Relaxed structures: MoC

In MoC, every Mo atom was replaced by Nb, Ta or W. Each began in the structure of MoC, and the atoms and the lattice relaxed within its symmetry.

MoC (P-6m2), relaxed in PBE+SOC (VASP):
{"group": "P-6m2", "cell": {"a": 2.914, "c": 2.825}, "sites": [["C", "1b", 0, 0, 0.5], ["Mo", "1e", "2/3", "1/3", 0]]}

MoC (P-6m2), relaxed in vdW-DF-C09 (SIESTA):
{"group": "P-6m2", "cell": {"a": 2.9, "c": 2.818}, "sites": [["C", "1b", 0, 0, 0.5], ["Mo", "1e", "2/3", "1/3", 0]]}

NbC (P-6m2), relaxed in PBE+SOC (VASP):
{"group": "P-6m2", "cell": {"a": 3.071, "c": 2.889}, "sites": [["C", "1b", 0, 0, 0.5], ["Nb", "1e", "2/3", "1/3", 0]]}

NbC (P-6m2), relaxed in vdW-DF-C09 (SIESTA):
{"group": "P-6m2", "cell": {"a": 3.037, "c": 2.868}, "sites": [["C", "1b", 0, 0, 0.5], ["Nb", "1e", "2/3", "1/3", 0]]}

TaC (P-6m2), relaxed in PBE+SOC (VASP):
{"group": "P-6m2", "cell": {"a": 3.055, "c": 2.877}, "sites": [["C", "1b", 0, 0, 0.5], ["Ta", "1e", "2/3", "1/3", 0]]}

TaC (P-6m2), relaxed in vdW-DF-C09 (SIESTA):
{"group": "P-6m2", "cell": {"a": 3.03, "c": 2.865}, "sites": [["C", "1b", 0, 0, 0.5], ["Ta", "1e", "2/3", "1/3", 0]]}

WC (P-6m2), relaxed in PBE+SOC (VASP):
{"group": "P-6m2", "cell": {"a": 2.918, "c": 2.845}, "sites": [["C", "1b", 0, 0, 0.5], ["W", "1e", "2/3", "1/3", 0]]}

WC (P-6m2), relaxed in vdW-DF-C09 (SIESTA):
{"group": "P-6m2", "cell": {"a": 2.908, "c": 2.838}, "sites": [["C", "1b", 0, 0, 0.5], ["W", "1e", "2/3", "1/3", 0]]}

NbC (P-6m2), held on the lattice of MoC, relaxed in PBEsol (our DFT code):
{"group": "P-6m2", "cell": {"a": 2.89, "c": 2.807}, "sites": [["C", "1b", 0, 0, 0.5], ["Nb", "1e", "2/3", "1/3", 0]]}

NbC (P-6m2), held on the lattice of MoC, relaxed in PBE+SOC (VASP):
{"group": "P-6m2", "cell": {"a": 2.914, "c": 2.825}, "sites": [["C", "1b", 0, 0, 0.5], ["Nb", "1e", "2/3", "1/3", 0]]}

NbC (P-6m2), held on the lattice of MoC, relaxed in r2SCAN (our DFT code):
{"group": "P-6m2", "cell": {"a": 2.91, "c": 2.818}, "sites": [["C", "1b", 0, 0, 0.5], ["Nb", "1e", "2/3", "1/3", 0]]}

NbC (P-6m2), held on the lattice of MoC, relaxed in vdW-DF-C09 (SIESTA):
{"group": "P-6m2", "cell": {"a": 2.9, "c": 2.818}, "sites": [["C", "1b", 0, 0, 0.5], ["Nb", "1e", "2/3", "1/3", 0]]}
